Relaxed structures: Ba2N2F

In Ba2N2F, a fraction x of the F atoms was replaced by Cl. Every composition used one cell of 10 atoms with 2 of these sites, and the atoms and the lattice relaxed.

Ba2N2F (C2/c), relaxed in r2SCAN (VASP):
{"group": "C2/c", "cell": {"a": 13.864, "b": 4.194, "c": 7.013, "beta": 104.19}, "sites": [["Ba", "8f", 0.1282, 0.2059, 0.643], ["F", "4e", 0, 0.2563, 0.25], ["N", "8f", 0.2219, 0.3564, 0.0252]]}

Ba2N2F (C2/c), relaxed in PBEsol (GPAW):
{"group": "C2/c", "cell": {"a": 13.779, "b": 4.164, "c": 6.936, "beta": 103.94}, "sites": [["Ba", "8f", 0.1278, 0.2016, 0.6403], ["F", "4e", 0, 0.2594, 0.25], ["N", "8f", 0.222, 0.3569, 0.0248]]}

Ba4N4ClF (C2), relaxed in PBEsol (GPAW):
{"group": "C2", "cell": {"a": 14.73, "b": 4.296, "c": 7.0, "beta": 102.48}, "sites": [["Ba", "4c", 0.1384, 0.8228, 0.8975], ["Ba", "4c", 0.1403, 0.2078, 0.3831], ["Cl", "2b", 0, 0.7097, 0.5], ["F", "2a", 0, 0.175, 0], ["N", "4c", 0.2224, 0.3745, 0.7714], ["N", "4c", 0.2277, 0.6525, 0.2729]]}

Ba2N2Cl (C2/c), relaxed in PBEsol (GPAW):
{"group": "C2/c", "cell": {"a": 15.31, "b": 4.312, "c": 7.078, "beta": 101.18}, "sites": [["Ba", "8f", 0.144, 0.202, 0.6489], ["Cl", "4e", 0, 0.2911, 0.25], ["N", "8f", 0.2259, 0.3584, 0.0245]]}
